Relaxed structures: PtNi3SiGe3

Biaxial strain was applied to PtNi3SiGe3 in the (001) plane. Positive strain is tensile. Indices refer to the conventional cell of the ordered crystal (Pm). The atoms and the rest of the lattice relaxed, so that the only stress is the imposed one.

PtNi3SiGe3 (Pm), -1.2% biaxial strain in the (001) plane, relaxed in PBEsol (VASP):
{"group": "Pm", "cell": {"a": 5.277, "b": 3.447, "c": 5.929, "beta": 90.45}, "sites": [["Ge", "1a", 0.6954, 0, 0.0966], ["Ge", "1b", 0.3021, 0.5, 0.9285], ["Ge", "1b", 0.8314, 0.5, 0.5742], ["Ni", "1a", 0.0029, 0, 0.8101], ["Ni", "1b", 0.4874, 0.5, 0.3079], ["Ni", "1b", 0.9977, 0.5, 0.201], ["Pt", "1a", 0.4979, 0, 0.6822], ["Si", "1a", 0.1851, 0, 0.3995]]}

PtNi3SiGe3 (Pm), -2.4% biaxial strain in the (001) plane, relaxed in PBEsol (VASP):
{"group": "Pm", "cell": {"a": 5.213, "b": 3.405, "c": 6.018, "beta": 90.44}, "sites": [["Ge", "1a", 0.6959, 0, 0.0938], ["Ge", "1b", 0.3006, 0.5, 0.9314], ["Ge", "1b", 0.8324, 0.5, 0.5714], ["Ni", "1a", 0.0017, 0, 0.8085], ["Ni", "1b", 0.4881, 0.5, 0.3071], ["Ni", "1b", 0.9975, 0.5, 0.2029], ["Pt", "1a", 0.4972, 0, 0.6839], ["Si", "1a", 0.1867, 0, 0.4011]]}

PtNi3SiGe3 (Pm), -3.6% biaxial strain in the (001) plane, relaxed in PBEsol (VASP):
{"group": "Pm", "cell": {"a": 5.149, "b": 3.363, "c": 6.114, "beta": 90.41}, "sites": [["Ge", "1a", 0.6968, 0, 0.091], ["Ge", "1b", 0.2983, 0.5, 0.9343], ["Ge", "1b", 0.8329, 0.5, 0.5685], ["Ni", "1a", 0.0003, 0, 0.8062], ["Ni", "1b", 0.4891, 0.5, 0.3059], ["Ni", "1b", 0.9976, 0.5, 0.2055], ["Pt", "1a", 0.4962, 0, 0.6858], ["Si", "1a", 0.1886, 0, 0.4029]]}

PtNi3SiGe3 (Pm), -3.6% biaxial strain in the (001) plane, other dimensions held, relaxed in PBEsol (VASP):
{"group": "Pm", "cell": {"a": 5.149, "b": 3.363, "c": 5.845, "beta": 90.45}, "sites": [["Ge", "1a", 0.6911, 0, 0.0961], ["Ge", "1b", 0.3048, 0.5, 0.9309], ["Ge", "1b", 0.8378, 0.5, 0.5733], ["Ni", "1a", 0.0046, 0, 0.8132], ["Ni", "1b", 0.4861, 0.5, 0.3104], ["Ni", "1b", 0.9936, 0.5, 0.197], ["Pt", "1a", 0.5003, 0, 0.6807], ["Si", "1a", 0.1818, 0, 0.3984]]}
